Computed properties of GaAsO3 (R3m)

GaAsO3 was derived from InAsO3 (R3m) by replacing In by Ga.

VASP relaxed the cell in HSE06, with PBE PAW potentials (O, Ga_d, As), a 520 eV cutoff, Gaussian smearing of 0.02 eV, 25% exact exchange screened at 0.2 1/Å, and energies, forces and stresses corrected to twice the k-points along each axis by r2SCAN's change. A copy was also relaxed with r2SCAN (VASP) and the machine-learned potential MACE-MPA-0.

Computing times, on virtual CPUs of a shared Intel Xeon server
Method | k-points | One run
HSE06 (VASP) | 4×4×4 | not given
r2SCAN (VASP) | 6×6×6 | not given
rSCAN (GPAW) | 6×6×6 | 78 s on 2 CPUs
TASK (VASP) | 6×6×6 | not given
DD-PBE0 (VASP) | 4×4×4 | not given
HSE06+BSE (VASP) | 8×8×8 | not given
MACE-MPA-0 | n/a | under 1 s on 1 CPU
One run is the wall time to compute the 5-atom cell from scratch, at fixed geometry with those k-points, plus any analysis of its bands, orbitals and charges, which differs between methods. One run of DD-PBE0 (VASP) leaves out the run for its permittivity. Semilocal runs correct the energies, forces and stresses of HSE06 (VASP) for a coarse k-mesh, and a single run's time leaves them out. The time of a method with +BSE in its name includes its semilocal bands and screening, but not the run whose gap it borrows.

A machine-learned potential finds that this structure, once disturbed, distorts and gains at least 13 meV per atom. The HSE06 k-mesh is coarse, which can put its gap about 0.05 eV off.

The crystal is trigonal (R3m). Its primitive cell in JSON:
{"lattice_angstrom": [[2.7276, 1.5748, 2.4361], [-2.7276, 1.5748, 2.4361], [0.0, -3.1496, 2.4361]], "species": ["O", "O", "O", "As", "Ga"], "fractional": [[0.0669, 0.5229, 0.0669], [0.0669, 0.0669, 0.5229], [0.5229, 0.0669, 0.0669], [0.3691, 0.3691, 0.3691], [0.9937, 0.9937, 0.9937]]}

At 0 K, PBEsol in the program Quantum ESPRESSO finds almost no stiffness against one strain.

Property | HSE06 | r2SCAN | MACE-MPA-0
Band gap (eV) | 4.32 | 3.35 | n/a
Formation energy (eV/atom) | −1.527 | −1.626 | −1.607
Volume per atom (Å³) | 12.56 | 12.50 | 13.35
Harmonic-mean electron mass (m_e) | n/a | 0.374 | n/a
Harmonic-mean hole mass (m_e) | n/a | 1.62 | n/a
Highest TO phonon at Γ (cm⁻¹) | n/a | n/a | 713

In HSE06 the gap is indirect; the conduction edge is mainly Ga s. Excitons were added by the Bethe-Salpeter equation (HSE06+BSE, in VASP), on PBEsol bands moved rigidly to the gap of HSE06. The equation's k-mesh and limited bands can put its refractive index 5% off, or 10% near the absorption edge. HSE06's gap is often 1 to 3 eV too narrow in a wide-gap crystal, and about 1 eV in a thin film, which puts the excitons too low by as much, and an index up to 15% too high. In HSE06+BSE, the mean refractive index at 589 nm is 2.08.